Relaxed structures: V4Ru4Ni5

Films of V4Ru4Ni5 were cut with (100) or (101) faces. Each has the bulk's composition, and bare surfaces. Indices refer to the conventional cell of the ordered crystal (I4/m). The in-plane lattice was held at the bulk's, and all atoms relaxed.

V4Ru4Ni5 (I4/m), relaxed in PBEsol:
{"group": "I4/m", "cell": {"a": 9.183, "c": 3.725}, "sites": [["Ni", "2a", 0, 0, 0], ["Ni", "8h", 0.0452, 0.8177, 0.5], ["Ru", "8h", 0.0967, 0.6231, 0], ["V", "8h", 0.1402, 0.2266, 0]]}

The (100) surface of V4Ru4Ni5 (I4/m), 9.2 Å film, relaxed in r2SCAN:
26
Lattice="9.2097 0 0 0 3.7595 0 0 0 21.7528" pbc="T T F"
V 3.197 1.88 6.733
Ni 5.072 0 7.03
V 6.817 1.88 7.346
Ru 8.208 0 7.477
Ru 1.226 1.88 7.714
Ni 2.954 0 8.071
Ni 4.672 1.88 8.557
Ni 6.287 0 9.101
Ru 8.041 1.88 9.508
Ru 0.922 0 9.653
V 2.509 1.88 9.818
Ni 4.123 0 10.254
V 5.85 1.88 10.696
V 7.964 0 11.057
Ni 0.482 1.88 11.498
V 2.096 0 11.935
Ru 3.683 1.88 12.099
Ru 5.774 0 12.245
Ni 7.528 1.88 12.652
Ni 9.142 0 13.196
Ni 1.651 1.88 13.681
Ru 3.379 0 14.039
Ru 5.606 1.88 14.275
V 6.997 0 14.407
Ni 8.743 1.88 14.723
V 1.407 0 15.02

The (100) surface of V4Ru4Ni5 (I4/m), 9.2 Å film, relaxed in PBEsol:
26
Lattice="9.1825 0 0 0 3.7253 0 0 0 21.7528" pbc="T T F"
V 3.184 1.863 6.742
Ni 5.016 0 7.02
V 6.801 1.863 7.325
Ru 8.23 0 7.492
Ru 1.206 1.863 7.737
Ni 2.935 0 8.129
Ni 4.652 1.863 8.564
Ni 6.279 0 9.061
Ru 8.023 1.863 9.479
Ru 0.881 0 9.655
V 2.507 1.863 9.839
Ni 4.149 0 10.272
V 5.86 1.863 10.682
V 7.913 0 11.07
Ni 0.442 1.863 11.48
V 2.084 0 11.914
Ru 3.71 1.863 12.098
Ru 5.75 0 12.274
Ni 7.495 1.863 12.692
Ni 9.122 0 13.189
Ni 1.656 1.863 13.624
Ru 3.385 0 14.016
Ru 5.544 1.863 14.261
V 6.973 0 14.428
Ni 8.757 1.863 14.732
V 1.408 0 15.011

The (101) surface of V4Ru4Ni5 (I4/m), 10.4 Å film, relaxed in r2SCAN:
39
Lattice="6.7781 -0.003 0 -0.5183 6.7583 0 0 0 23.0453" pbc="T T F"
Ni 1.278 1.038 6.676
Ru 3.515 4.502 6.909
Ni 5.853 0.142 7.068
V 0.942 3.493 7.273
V 2.815 6.624 7.537
Ru 5.661 2.67 7.762
Ni 0.586 5.718 8.107
Ru 2.757 2.264 8.413
V 5.015 5.041 8.437
V 0.485 1.233 8.792
Ni 2.486 4.645 9.185
Ru 4.774 0.588 9.389
Ni 0.23 3.802 9.641
Ni 2.362 0.113 9.954
Ru 4.56 3.337 10.188
Ni -0.427 6.031 10.433
V 2.108 2.597 10.721
V 3.839 5.612 11.013
Ru 6.588 1.694 11.179
Ni 1.544 4.847 11.523
Ru 3.797 1.239 11.866
V 6.027 4.079 12.032
V 1.499 0.339 12.324
Ni 3.515 3.664 12.612
Ru 5.307 6.355 12.857
Ni 1.245 2.823 13.092
Ni 2.858 5.892 13.405
Ru 5.611 2.345 13.656
Ni 0.602 5.049 13.86
V 3.122 1.703 14.253
Ru 0.849 0.672 14.632
V 4.851 4.65 14.608
Ni 2.502 3.976 14.939
Ru 4.723 0.263 15.283
V 0.273 3.07 15.509
V 2.146 6.201 15.772
Ni 4.532 2.791 15.977
Ru 6.352 5.189 16.136
Ni 2.329 1.898 16.369

The (101) surface of V4Ru4Ni5 (I4/m), 10.4 Å film, relaxed in PBEsol:
39
Lattice="6.7549 0 0 -0.5136 6.7354 0 0 0 23.0453" pbc="T T F"
Ni 1.307 1.021 6.699
Ru 3.516 4.441 6.95
Ni 5.855 0.158 7.104
V 0.954 3.464 7.31
V 2.82 6.566 7.561
Ru 5.626 2.666 7.794
Ni 0.588 5.693 8.125
Ru 2.785 2.23 8.426
V 5.006 5.036 8.469
V 0.505 1.225 8.81
Ni 2.47 4.595 9.202
Ru 4.78 0.604 9.399
Ni 0.206 3.794 9.66
Ni 2.384 0.098 9.957
Ru 4.531 3.3 10.2
Ni -0.411 6.034 10.446
V 2.087 2.58 10.727
V 3.834 5.579 11.013
Ru 6.542 1.707 11.194
Ni 1.541 4.832 11.523
Ru 3.808 1.221 11.852
V 6.003 4.085 12.033
V 1.508 0.348 12.319
Ni 3.493 3.629 12.599
Ru 5.306 6.363 12.846
Ni 1.212 2.83 13.089
Ni 2.876 5.869 13.385
Ru 5.57 2.324 13.646
Ni 0.612 5.068 13.843
V 3.091 1.702 14.235
Ru 0.81 0.698 14.619
V 4.831 4.627 14.576
Ni 2.494 3.971 14.921
Ru 4.724 0.261 15.251
V 0.262 3.097 15.485
V 2.128 6.2 15.735
Ni 4.495 2.769 15.941
Ru 6.32 5.222 16.095
Ni 2.288 1.907 16.346
